Computed properties of Co2Ga3Sn (Fmm2)

Co2Ga3Sn was derived from CoSn2 (I4/mcm) by replacing 75% of the Sn by Ga in an ordered pattern.

Method
Structure relaxed by r2SCAN in the program VASP. Also run on that structure: AM05 (VASP). Relaxed separately: PBEsol (GPAW) and the machine-learned potential PET-OMat-S.

Computing times, on virtual CPUs of a shared AMD EPYC server
Method | k-points | One run
r2SCAN (VASP) | 10×10×10 | not given
PBEsol (GPAW) | 10×10×10 | 1.9 min on 4 CPUs
AM05 (VASP) | 10×10×10 | not given
PET-OMat-S | n/a | under 1 s on 1 CPU
One run is the wall time to compute the 6-atom cell from scratch, at fixed geometry with those k-points, plus any analysis of its bands, orbitals and charges, which differs between methods.

The properties listed below are for a state with no moment on Co. The density of states is a broadened average over interpolated bands, and can be 20% or more from the value at the Fermi level itself.

Structure
The crystal is orthorhombic (Fmm2). Its primitive cell in POSCAR format:
Co2Ga3Sn
1.0
-2.8802 2.8802 2.6209
2.8802 -2.8802 2.6209
3.0757 3.0757 -2.6209
Co Ga Sn
2 3 1
Direct
0.2486 0.2514 0
0.7486 0.7514 0
0.7227 0.221 0.9436
0.279 0.7773 0.0564
0.1815 0.3185 0.5
0.8197 0.6803 0.5

Properties
Method | Formation energy (eV/atom) | Volume per atom (Å³) | Bulk modulus (GPa) | Density of states within 0.4 eV of E_F (states/eV per atom)
r2SCAN | −0.084 | 15.48 | n/a | 0.58
PBEsol | −0.230 | 15.13 | n/a | 0.64
PET-OMat-S | −0.176 | 15.93 | 94 | n/a
AM05 | n/a | n/a | n/a | 0.63

It has no band gap in r2SCAN, and the states at the Fermi level are mainly Co d.

Stability
At 0 K, PET-OMat-S finds no imaginary vibration in a supercell of 48 atoms.